Relaxed structures: KBe2BO3F2

In KBe2BO3F2, every K atom was replaced by Na, Rb or Cs. Each began in the structure of KBe2BO3F2, and the atoms and the lattice relaxed within its symmetry.

NaBe2BO3F2 (R32), unstable to distortion according to a learned potential, relaxed in r2SCAN (VASP) (doubtful: it relaxed to a cell whose proportions differ from the given one's by over 8%):
{"group": "R32", "cell": {"a": 4.409, "c": 15.79}, "sites": [["B", "3b", 0, 0, 0.5], ["Be", "6c", 0, 0, 0.2042], ["F", "6c", 0, 0, 0.2998], ["Na", "3a", 0, 0, 0], ["O", "9e", 0, 0.6892, 0.5]]}

RbBe2BO3F2 (R32), relaxed in r2SCAN (VASP):
{"group": "R32", "cell": {"a": 4.447, "c": 19.674}, "sites": [["B", "3b", 0, 0, 0.5], ["Be", "6c", 0, 0, 0.1953], ["F", "6c", 0, 0, 0.273], ["O", "9e", 0, 0.6913, 0.5], ["Rb", "3a", 0, 0, 0]]}

RbBe2BO3F2 (R32), held on the lattice of KBe2BO3F2, relaxed in PBE (VASP) (doubtful):
{"group": "R32", "cell": {"a": 4.458, "c": 19.503}, "sites": [["B", "3b", 0, 0, 0.5], ["Be", "6c", 0, 0, 0.1957], ["F", "6c", 0, 0, 0.2745], ["O", "9e", 0, 0.6909, 0.5], ["Rb", "3a", 0, 0, 0]]}

RbBe2BO3F2 (R32), held on the lattice of KBe2BO3F2, relaxed in r2SCAN (VASP):
{"group": "R32", "cell": {"a": 4.431, "c": 18.419}, "sites": [["B", "3b", 0, 0, 0.5], ["Be", "6c", 0, 0, 0.197], ["F", "6c", 0, 0, 0.2792], ["O", "9e", 0, 0.6908, 0.5], ["Rb", "3a", 0, 0, 0]]}
